Computed properties of AgCu (Cmmm)

The starting structure is that of Ag (Fm-3m), with 1/2 of the Ag replaced by Cu in one ordered arrangement.

Structure relaxed by r2SCAN in the program VASP. Relaxed separately: PBEsol (VASP) and the machine-learned potential PET-MAD-S 1.6.

Computing times, on virtual CPUs of a shared AMD EPYC server
Method | k-points | One run
r2SCAN (VASP) | 7×7×13 | not given
r2SCAN (GPAW) | 7×7×13 | 6.5 min on 8 CPUs
PBEsol (VASP) | 7×7×13 | not given
TASK (VASP) | 7×7×13 | not given
HSE06 (VASP) | 6×6×12 | not given
PET-MAD-S 1.6 | n/a | under 1 s on 1 CPU
One run is the wall time to compute the 8-atom cell from scratch, at fixed geometry with those k-points, plus any analysis of its bands, orbitals and charges, which differs between methods. HSE06 (VASP) takes its exact exchange from every second k-point along each axis.

The density of states is a broadened average over interpolated bands, and can be 20% or more from the value at the Fermi level itself.

{"space_group": "Cmmm (No. 65)", "abc_angstrom": [5.728, 14.267, 2.827], "angles": [90, 90, 90], "sites": [["Cu", "4i", 0, 0.1186, 0], ["Cu", "4h", 0.2116, 0, 0.5], ["Ag", "4f", 0.25, 0.25, 0.5], ["Ag", "4i", 0, 0.3931, 0]]}

At 0 K, PBEsol finds no imaginary vibration at the zone centre. In r2SCAN it is unstable against its elements.

Formation energy (eV/atom): r2SCAN gives 0.084, PBEsol gives 0.071, PET-MAD-S 1.6 gives 0.089
Volume per atom (Å³): r2SCAN gives 14.44, PBEsol gives 14.05, PET-MAD-S 1.6 gives 14.44
Bulk modulus (GPa): PBEsol gives 136, PET-MAD-S 1.6 gives 107
Density of states at E_F (states/eV per atom): r2SCAN gives 0.27, PBEsol gives 0.29
Highest phonon at Γ (cm⁻¹): PBEsol gives 244, PET-MAD-S 1.6 gives 233

It has no band gap in r2SCAN. It has none in HSE06 either.

A sample of this composition has been made, with a cell that fits Fm-3m (Klement, 1962).